Relaxed structures: TaMo3S8

A uniaxial stress strained TaMo3S8 along [001]. Positive strain is tensile. Indices refer to the conventional cell of the ordered crystal (Imm2). On the hexagonal axes of the simpler crystal in which Mo and Ta aren't told apart, [001] is of the type <10-10>. The atoms and the rest of the lattice relaxed, so that the only stress is the imposed one.

TaMo3S8 (Imm2), -1% uniaxial strain along [001], relaxed in PBE+D3(BJ) (VASP):
{"group": "Imm2", "cell": {"a": 3.199, "b": 23.92, "c": 5.474}, "sites": [["Mo", "2b", 0, 0.5, 0.6655], ["Mo", "4d", 0, 0.25, 0.334], ["S", "4d", 0, 0.0655, 0.3275], ["S", "4d", 0, 0.1851, 0.6683], ["S", "4d", 0, 0.3149, 0.6679], ["S", "4d", 0, 0.4337, 0.3356], ["Ta", "2a", 0, 0, 0.6676]]}

TaMo3S8 (Imm2), -0.5% uniaxial strain along [001], relaxed in PBE+D3(BJ) (VASP):
{"group": "Imm2", "cell": {"a": 3.195, "b": 23.906, "c": 5.502}, "sites": [["Mo", "2b", 0, 0.5, 0.6657], ["Mo", "4d", 0, 0.25, 0.3337], ["S", "4d", 0, 0.0654, 0.3283], ["S", "4d", 0, 0.1852, 0.6676], ["S", "4d", 0, 0.3149, 0.6672], ["S", "4d", 0, 0.4337, 0.3364], ["Ta", "2a", 0, 0, 0.6679]]}

TaMo3S8 (Imm2), +0.5% uniaxial strain along [001], relaxed in PBE+D3(BJ) (VASP):
{"group": "Imm2", "cell": {"a": 3.188, "b": 23.876, "c": 5.557}, "sites": [["Mo", "2b", 0, 0.5, 0.6657], ["Mo", "4d", 0, 0.25, 0.3335], ["S", "4d", 0, 0.0653, 0.3293], ["S", "4d", 0, 0.1853, 0.6666], ["S", "4d", 0, 0.3148, 0.6663], ["S", "4d", 0, 0.4338, 0.3374], ["Ta", "2a", 0, 0, 0.6683]]}

TaMo3S8 (Imm2), +1% uniaxial strain along [001], relaxed in PBE+D3(BJ) (VASP):
{"group": "Imm2", "cell": {"a": 3.184, "b": 23.861, "c": 5.585}, "sites": [["Mo", "2b", 0, 0.5, 0.3343], ["Mo", "4d", 0, 0.25, 0.6666], ["S", "4d", 0, 0.0652, 0.6702], ["S", "4d", 0, 0.1853, 0.3339], ["S", "4d", 0, 0.3147, 0.3342], ["S", "4d", 0, 0.4338, 0.6621], ["Ta", "2a", 0, 0, 0.3315]]}

TaMo3S8 (Imm2), +1% uniaxial strain along [001], other dimensions held, relaxed in PBE+D3(BJ) (VASP):
{"group": "Imm2", "cell": {"a": 3.191, "b": 23.891, "c": 5.585}, "sites": [["Mo", "2b", 0, 0.5, 0.3344], ["Mo", "4d", 0, 0.25, 0.6665], ["S", "4d", 0, 0.0651, 0.6705], ["S", "4d", 0, 0.1854, 0.3337], ["S", "4d", 0, 0.3146, 0.3339], ["S", "4d", 0, 0.4339, 0.6624], ["Ta", "2a", 0, 0, 0.3316]]}
